Relaxed structures: W3Mo4

In W3Mo4, every Mo atom was replaced by Nb or Ta. Each began in the structure of W3Mo4, and the atoms and the lattice relaxed within its symmetry.

W3Nb4 (R-3m), held on the lattice of W3Mo4, relaxed in PBEsol:
{"group": "R-3m", "cell": {"a": 2.972, "c": 43.601}, "sites": [["Nb", "6c", 0, 0, 0.2866], ["Nb", "6c", 0, 0, 0.4293], ["W", "3a", 0, 0, 0], ["W", "6c", 0, 0, 0.1437]]}
